Triclinic Ba2Ca2SeSTe2 from first principles

Ba2Ca2SeSTe2 was built from BaSrSeTe (R3m) by replacing Sr by Ca, then rearranging the Se and Te atoms into a pattern of space group Pm, then making a 2 + 2 superlattice of Se and S (010) planes (on the ordered crystal's own axes).

We optimised the atoms and lattice with plane-wave r2SCAN in VASP, keeping the symmetry. We then ran the hybrid HSE06 (VASP) on the result.

Computing times, on virtual CPUs of a shared AMD EPYC server
Method | k-points | One run
r2SCAN (VASP) | 4×4×3 | not given
r2SCAN (GPAW) | 4×4×3 | 47 min on 8 CPUs
LMBJ (VASP) | 4×4×3 | not given
sX-LDA (VASP) | 2×2×2 | not given
HSE06 (VASP) | 2×2×2 | not given
One run is the wall time to compute the 16-atom cell from scratch, at fixed geometry with those k-points, plus any analysis of its bands, orbitals and charges, which differs between methods.

Spin-orbit coupling is left out of the properties listed below, though the crystal holds Te. The formation energy's elemental references include the S8 molecule.

Method | Band gap (eV) | Formation energy (eV/atom) | Volume per atom (Å³) | Harmonic-mean hole mass (m_e)
r2SCAN | 1.82 | −2.147 | 33.57 | 0.48
HSE06 | 2.23 | n/a | n/a | n/a

In r2SCAN the gap is direct in this ordered cell; the valence edge is mainly Te p; the conduction edge is mainly Ba d and Ca d. PBEsol in the program VASP disagrees on the band gap, giving 1.25 eV.

At 0 K, the machine-learned potential PET-OMAD-S finds no imaginary vibration at the zone centre.

The crystal is triclinic (P-1). Its primitive cell in extended XYZ format, in Å:
16
Lattice="2.6127 -7.4675 -0.0017 -7.9093 -0.0025 0.0014 0.0016 -0.0015 -9.0929" pbc="T T T"
S -5.267 -1.962 -9.079
S -3.981 -5.286 -6.833
Se -5.278 -1.958 -4.556
Se -3.971 -5.288 -2.263
Te -1.323 -1.944 -6.824
Te -1.31 -1.946 -2.269
Te -0.015 -5.301 -9.089
Te -0.03 -5.298 -4.551
Ca -6.391 -3.609 -6.864
Ca -6.451 -3.569 -2.228
Ca -2.857 -3.638 -9.048
Ca -2.798 -3.677 -4.592
Ba -5.157 -7.325 -9.067
Ba -5.203 -7.277 -4.574
Ba -1.478 -7.39 -6.846
Ba -1.434 -7.436 -2.247